Relaxed structures: MgZnO2

The amount of F in strained MgZnO2 was varied, by putting it in place of one O atom (next to 3 Mg and 1 Zn) in cells of 28, 16 and 8 atoms. In each cell the atoms and the lattice normal to the strained plane relaxed.

F substituting for O (next to 3 Mg and 1 Zn) in MgZnO2 (R3m), under +3% of biaxial strain in the (0001) plane ({111} on the underlying cubic axes), 7.14% F, relaxed in PBE (VASP):
{"group": "R3", "cell": {"a": 8.912, "c": 15.782}, "sites": [["F", "3a", 0, 0, 0.7799], ["Mg", "3a", 0, 0, 0.1407], ["Mg", "9b", 0.0503, 0.7975, 0.8105], ["Mg", "9b", 0.1408, 0.4269, 0.1394], ["O", "3a", 0, 0, 0.2679], ["O", "9b", 0.0477, 0.8098, 0.4377], ["O", "9b", 0.0483, 0.8104, 0.9352], ["O", "9b", 0.1427, 0.4278, 0.2678], ["O", "9b", 0.1433, 0.4283, 0.7706], ["Zn", "3a", 0, 0, 0.6228], ["Zn", "9b", 0.0465, 0.8102, 0.3093], ["Zn", "9b", 0.144, 0.4288, 0.6423]]}

F substituting for O (next to 3 Mg and 1 Zn) in MgZnO2 (R3m), under +3% of biaxial strain in the (0001) plane ({111} on the underlying cubic axes), 12.5% F, relaxed in PBE (VASP):
{"group": "R3m", "cell": {"a": 6.737, "c": 15.915}, "sites": [["F", "3a", 0, 0, 0.6372], ["Mg", "3a", 0, 0, 0.9987], ["Mg", "9b", 0.0149, 0.5074, 0.9996], ["O", "3a", 0, 0, 0.1247], ["O", "9b", 0.0001, 0.5001, 0.628], ["O", "9b", 0.1679, 0.3358, 0.4581], ["Zn", "3a", 0, 0, 0.4837], ["Zn", "9b", 0.1684, 0.3367, 0.8329]]}

F substituting for O (next to 3 Mg and 1 Zn) in MgZnO2 (R3m), under +3% of biaxial strain in the (0001) plane ({111} on the underlying cubic axes), 25% F, relaxed in PBE (VASP):
8
Lattice="-1.6843 2.9173 0 3.3686 0 0 0 -1.9449 -11.3375" pbc="T T T"
Mg 1.684 0.972 -11.077
O 1.684 0.972 -9.128
Zn 0 0 -8.443
O 0 0 -6.449
Mg 1.684 -0.972 -5.873
O 0 1.945 -3.855
Zn 1.684 0.972 -3.244
F 1.684 0.972 -0.115
